Relaxed structures: CaWO4

Shear strain was applied to CaWO4 between [110] and [001]. The strain is the decrease of the right angle between them, in hundredths of a radian. Only the atoms relaxed in the strained cells.

CaWO4 (I41/a), +1.12% shear strain between [110] and [001], relaxed in HSE06:
{"group": "P-1", "cell": {"a": 5.263, "b": 5.263, "c": 6.773, "alpha": 67.55, "beta": 67.55, "gamma": 90.0}, "sites": [["Ca", "2i", 0.3752, 0.1246, 0.25], ["O", "2i", 0.0606, 0.2205, 0.5788], ["O", "2i", 0.2003, 0.5601, 0.0793], ["O", "2i", 0.2813, 0.1401, 0.92], ["O", "2i", 0.3597, 0.7007, 0.5805], ["W", "2i", 0.1256, 0.3764, 0.7501]]}

CaWO4 (I41/a), +1.12% shear strain between [110] and [001], relaxed in PBEsol:
{"group": "P-1", "cell": {"a": 5.223, "b": 5.223, "c": 6.695, "alpha": 67.45, "beta": 67.45, "gamma": 90.0}, "sites": [["Ca", "2i", 0.3751, 0.1246, 0.2501], ["O", "2i", 0.0566, 0.2213, 0.5752], ["O", "2i", 0.2035, 0.5563, 0.0753], ["O", "2i", 0.2803, 0.1326, 0.9235], ["O", "2i", 0.3671, 0.7037, 0.5767], ["W", "2i", 0.1255, 0.3766, 0.7502]]}

CaWO4 (I41/a), +1.12% shear strain between [110] and [001], relaxed in r2SCAN:
{"group": "P-1", "cell": {"a": 5.243, "b": 5.243, "c": 6.74, "alpha": 67.52, "beta": 67.52, "gamma": 90.0}, "sites": [["Ca", "2i", 0.3752, 0.1246, 0.25], ["O", "2i", 0.0577, 0.2205, 0.577], ["O", "2i", 0.2021, 0.5577, 0.0776], ["O", "2i", 0.281, 0.136, 0.9215], ["O", "2i", 0.3642, 0.7024, 0.5787], ["W", "2i", 0.1256, 0.3766, 0.7498]]}

CaWO4 (I41/a), +1.12% shear strain between [110] and [001], relaxed in HISS:
{"group": "P-1", "cell": {"a": 5.24, "b": 5.24, "c": 6.724, "alpha": 67.48, "beta": 67.48, "gamma": 90.0}, "sites": [["Ca", "2i", 0.3752, 0.1246, 0.25], ["O", "2i", 0.059, 0.2224, 0.5781], ["O", "2i", 0.1992, 0.5586, 0.0784], ["O", "2i", 0.2793, 0.1379, 0.9207], ["O", "2i", 0.362, 0.6996, 0.5797], ["W", "2i", 0.1256, 0.3765, 0.75]]}

CaWO4 (I41/a), +2.25% shear strain between [110] and [001], relaxed in HSE06:
{"group": "P-1", "cell": {"a": 5.263, "b": 5.263, "c": 6.738, "alpha": 67.85, "beta": 67.85, "gamma": 90.0}, "sites": [["Ca", "2i", 0.3754, 0.1242, 0.2501], ["O", "2i", 0.0611, 0.2214, 0.5779], ["O", "2i", 0.1998, 0.5599, 0.0789], ["O", "2i", 0.282, 0.1404, 0.9196], ["O", "2i", 0.3593, 0.7007, 0.5814], ["W", "2i", 0.1262, 0.3778, 0.7501]]}

CaWO4 (I41/a), +2.25% shear strain between [110] and [001], relaxed in PBEsol:
{"group": "P-1", "cell": {"a": 5.224, "b": 5.224, "c": 6.66, "alpha": 67.75, "beta": 67.75, "gamma": 90.0}, "sites": [["Ca", "2i", 0.3752, 0.1241, 0.2501], ["O", "2i", 0.0569, 0.2222, 0.5744], ["O", "2i", 0.2033, 0.5563, 0.0748], ["O", "2i", 0.2811, 0.133, 0.9229], ["O", "2i", 0.3666, 0.7038, 0.5775], ["W", "2i", 0.126, 0.3782, 0.7502]]}

CaWO4 (I41/a), +2.25% shear strain between [110] and [001], relaxed in r2SCAN:
{"group": "P-1", "cell": {"a": 5.243, "b": 5.243, "c": 6.705, "alpha": 67.82, "beta": 67.82, "gamma": 90.0}, "sites": [["Ca", "2i", 0.3753, 0.1242, 0.25], ["O", "2i", 0.058, 0.2213, 0.5761], ["O", "2i", 0.2017, 0.5577, 0.0772], ["O", "2i", 0.2816, 0.1364, 0.921], ["O", "2i", 0.3637, 0.7023, 0.5795], ["W", "2i", 0.1261, 0.3781, 0.7498]]}

CaWO4 (I41/a), +2.25% shear strain between [110] and [001], relaxed in HISS:
{"group": "P-1", "cell": {"a": 5.24, "b": 5.24, "c": 6.689, "alpha": 67.77, "beta": 67.77, "gamma": 90.0}, "sites": [["Ca", "2i", 0.3754, 0.1241, 0.2501], ["O", "2i", 0.0595, 0.2234, 0.5772], ["O", "2i", 0.1989, 0.5585, 0.078], ["O", "2i", 0.2801, 0.1383, 0.9202], ["O", "2i", 0.3615, 0.6996, 0.5805], ["W", "2i", 0.1262, 0.378, 0.7501]]}

CaWO4 (I41/a), +3.38% shear strain between [110] and [001], relaxed in HSE06:
{"group": "P-1", "cell": {"a": 5.263, "b": 5.263, "c": 6.703, "alpha": 68.14, "beta": 68.14, "gamma": 89.99}, "sites": [["Ca", "2i", 0.3755, 0.1237, 0.2503], ["O", "2i", 0.0616, 0.2224, 0.577], ["O", "2i", 0.1994, 0.5597, 0.0786], ["O", "2i", 0.2828, 0.1406, 0.9192], ["O", "2i", 0.3588, 0.7006, 0.5823], ["W", "2i", 0.1268, 0.3793, 0.7503]]}

CaWO4 (I41/a), +3.38% shear strain between [110] and [001], relaxed in PBEsol:
{"group": "P-1", "cell": {"a": 5.224, "b": 5.224, "c": 6.626, "alpha": 68.04, "beta": 68.04, "gamma": 89.99}, "sites": [["Ca", "2i", 0.3751, 0.1236, 0.2503], ["O", "2i", 0.0571, 0.2231, 0.5738], ["O", "2i", 0.2032, 0.5561, 0.0741], ["O", "2i", 0.2818, 0.1332, 0.9224], ["O", "2i", 0.3661, 0.7037, 0.5782], ["W", "2i", 0.1265, 0.3798, 0.7505]]}

CaWO4 (I41/a), +3.38% shear strain between [110] and [001], relaxed in r2SCAN:
{"group": "P-1", "cell": {"a": 5.243, "b": 5.243, "c": 6.67, "alpha": 68.11, "beta": 68.11, "gamma": 89.99}, "sites": [["Ca", "2i", 0.3753, 0.1236, 0.2501], ["O", "2i", 0.0584, 0.2223, 0.5752], ["O", "2i", 0.2015, 0.5576, 0.0768], ["O", "2i", 0.2823, 0.1366, 0.9206], ["O", "2i", 0.3632, 0.7023, 0.5802], ["W", "2i", 0.1266, 0.3796, 0.7499]]}

CaWO4 (I41/a), +3.38% shear strain between [110] and [001], relaxed in HISS:
{"group": "P-1", "cell": {"a": 5.24, "b": 5.24, "c": 6.654, "alpha": 68.07, "beta": 68.07, "gamma": 89.99}, "sites": [["Ca", "2i", 0.3755, 0.1235, 0.2503], ["O", "2i", 0.0599, 0.2243, 0.5763], ["O", "2i", 0.1985, 0.5582, 0.0775], ["O", "2i", 0.2808, 0.1385, 0.9198], ["O", "2i", 0.361, 0.6995, 0.5813], ["W", "2i", 0.1267, 0.3794, 0.7503]]}
